Relaxed structures: Ba2MgAu

The outermost plane of Au on both faces of a (110) film of Ba2MgAu was replaced by Ni, Cu or Ag. The film has 12 atoms in its cell. They relaxed, at the in-plane lattice that an earlier step gave it.

A (110) film of Ba2MgAu, about 8 Å thick (on the ordered crystal's own axes), relaxed in PBEsol:
12
Lattice="8.5593 0 0 0 5.6682 0 0 0 18.6874" pbc="T T F"
Ba 2.373 2.834 6.431
Ba 6.186 2.834 6.431
Au 4.28 0 6.686
Mg 0 0 6.915
Ba 2.494 0 9.344
Ba 6.065 0 9.344
Mg 0 2.834 9.344
Au 4.28 2.834 9.344
Mg 0 0 11.773
Au 4.28 0 12.001
Ba 2.373 2.834 12.256
Ba 6.186 2.834 12.256

A (110) film of Ba2MgAu, about 8 Å thick (on the ordered crystal's own axes), relaxed in r2SCAN:
12
Lattice="8.5593 0 0 0 5.6682 0 0 0 18.6874" pbc="T T F"
Ba 2.343 2.834 6.317
Ba 6.217 2.834 6.317
Au 4.28 0 6.614
Mg 0 0 6.83
Ba 2.474 0 9.344
Ba 6.086 0 9.344
Mg 0 2.834 9.344
Au 4.28 2.834 9.344
Mg 0 0 11.858
Au 4.28 0 12.073
Ba 2.343 2.834 12.37
Ba 6.217 2.834 12.37

A (110) film of Ba2MgAu, about 8 Å thick (on the ordered crystal's own axes), with Ni for the outermost Au, relaxed in PBEsol:
12
Lattice="8.5593 0 0 0 5.6682 0 0 0 18.8248" pbc="T T F"
Ba 2.422 2.834 6.61
Ba 6.137 2.834 6.61
Mg 0 0 7.1
Ni 4.28 0 7.076
Ba 2.556 0 9.412
Ba 6.003 0 9.412
Mg 0 2.834 9.412
Au 4.28 2.834 9.412
Mg 0 0 11.725
Ni 4.28 0 11.748
Ba 2.422 2.834 12.215
Ba 6.137 2.834 12.215

A (110) film of Ba2MgAu, about 8 Å thick (on the ordered crystal's own axes), with Ni for the outermost Au, relaxed in r2SCAN:
12
Lattice="8.5593 0 0 0 5.6682 0 0 0 18.8248" pbc="T T F"
Ba 2.4 2.834 6.496
Ba 6.159 2.834 6.496
Mg 0 0 7.002
Ni 4.28 0 6.98
Ba 2.538 0 9.412
Ba 6.021 0 9.412
Mg 0 2.834 9.412
Au 4.28 2.834 9.412
Mg 0 0 11.823
Ni 4.28 0 11.845
Ba 2.4 2.834 12.329
Ba 6.159 2.834 12.329

A (110) film of Ba2MgAu, about 8 Å thick (on the ordered crystal's own axes), with Cu for the outermost Au, relaxed in PBEsol:
12
Lattice="8.5593 0 0 0 5.6682 0 0 0 18.8248" pbc="T T F"
Ba 2.371 2.834 6.545
Ba 6.188 2.834 6.545
Cu 4.28 0 6.831
Mg 0 0 7.028
Ba 2.52 0 9.412
Ba 6.039 0 9.412
Mg 0 2.834 9.412
Au 4.28 2.834 9.412
Mg 0 0 11.796
Cu 4.28 0 11.994
Ba 2.371 2.834 12.279
Ba 6.188 2.834 12.279

A (110) film of Ba2MgAu, about 8 Å thick (on the ordered crystal's own axes), with Cu for the outermost Au, relaxed in r2SCAN:
12
Lattice="8.5593 0 0 0 5.6682 0 0 0 18.8248" pbc="T T F"
Ba 2.348 2.834 6.429
Ba 6.212 2.834 6.429
Cu 4.28 0 6.766
Mg 0 0 6.934
Ba 2.496 0 9.412
Ba 6.063 0 9.412
Mg 0 2.834 9.412
Au 4.28 2.834 9.412
Mg 0 0 11.891
Cu 4.28 0 12.059
Ba 2.348 2.834 12.395
Ba 6.212 2.834 12.395

A (110) film of Ba2MgAu, about 8 Å thick (on the ordered crystal's own axes), with Ag for the outermost Au, relaxed in PBEsol:
12
Lattice="8.5593 0 0 0 5.6682 0 0 0 18.8248" pbc="T T F"
Ba 2.328 2.834 6.5
Ba 6.231 2.834 6.5
Ag 4.28 0 6.66
Mg 0 0 6.997
Ba 2.489 0 9.412
Ba 6.071 0 9.412
Mg 0 2.834 9.412
Au 4.28 2.834 9.412
Mg 0 0 11.828
Ag 4.28 0 12.164
Ba 2.328 2.834 12.325
Ba 6.231 2.834 12.325

A (110) film of Ba2MgAu, about 8 Å thick (on the ordered crystal's own axes), with Ag for the outermost Au, relaxed in r2SCAN:
12
Lattice="8.5593 0 0 0 5.6682 0 0 0 18.8248" pbc="T T F"
Ba 2.296 2.834 6.37
Ba 6.263 2.834 6.37
Ag 4.28 0 6.588
Mg 0 0 6.915
Ba 2.467 0 9.412
Ba 6.092 0 9.412
Mg 0 2.834 9.412
Au 4.28 2.834 9.412
Mg 0 0 11.91
Ag 4.28 0 12.237
Ba 2.296 2.834 12.455
Ba 6.263 2.834 12.455
